Relaxed structures: LiAlGe

In LiAlGe, every Li atom was replaced by Na, Cu or Ag. Each began in the structure of LiAlGe, and the atoms and the lattice relaxed within its symmetry.

NaAlGe (F-43m), relaxed in PBEsol (VASP):
{"group": "F-43m", "cell": {"a": 6.31}, "sites": [["Al", "4a", 0, 0, 0], ["Ge", "4c", 0.25, 0.25, 0.25], ["Na", "4b", 0, 0, 0.5]]}

NaAlGe (F-43m), relaxed in LDA (Quantum ESPRESSO):
{"group": "F-43m", "cell": {"a": 6.231}, "sites": [["Al", "4a", 0, 0, 0], ["Ge", "4c", 0.25, 0.25, 0.25], ["Na", "4b", 0, 0, 0.5]]}

NaAlGe (F-43m), relaxed in r2SCAN (VASP):
{"group": "F-43m", "cell": {"a": 6.304}, "sites": [["Al", "4a", 0, 0, 0], ["Ge", "4c", 0.25, 0.25, 0.25], ["Na", "4b", 0, 0, 0.5]]}

CuAlGe (F-43m), unstable to distortion according to a learned potential, relaxed in LDA (Quantum ESPRESSO):
{"group": "F-43m", "cell": {"a": 5.768}, "sites": [["Al", "4a", 0, 0, 0], ["Cu", "4b", 0, 0, 0.5], ["Ge", "4c", 0.25, 0.25, 0.25]]}

CuAlGe (F-43m), unstable to distortion according to a learned potential, relaxed in r2SCAN (VASP):
{"group": "F-43m", "cell": {"a": 5.843}, "sites": [["Al", "4a", 0, 0, 0], ["Cu", "4b", 0, 0, 0.5], ["Ge", "4c", 0.25, 0.25, 0.25]]}

AgAlGe (F-43m), unstable to distortion according to a learned potential, relaxed in LDA (Quantum ESPRESSO):
{"group": "F-43m", "cell": {"a": 6.051}, "sites": [["Ag", "4b", 0, 0, 0.5], ["Al", "4a", 0, 0, 0], ["Ge", "4c", 0.25, 0.25, 0.25]]}

AgAlGe (F-43m), unstable to distortion according to a learned potential, relaxed in r2SCAN (VASP):
{"group": "F-43m", "cell": {"a": 6.145}, "sites": [["Ag", "4b", 0, 0, 0.5], ["Al", "4a", 0, 0, 0], ["Ge", "4c", 0.25, 0.25, 0.25]]}
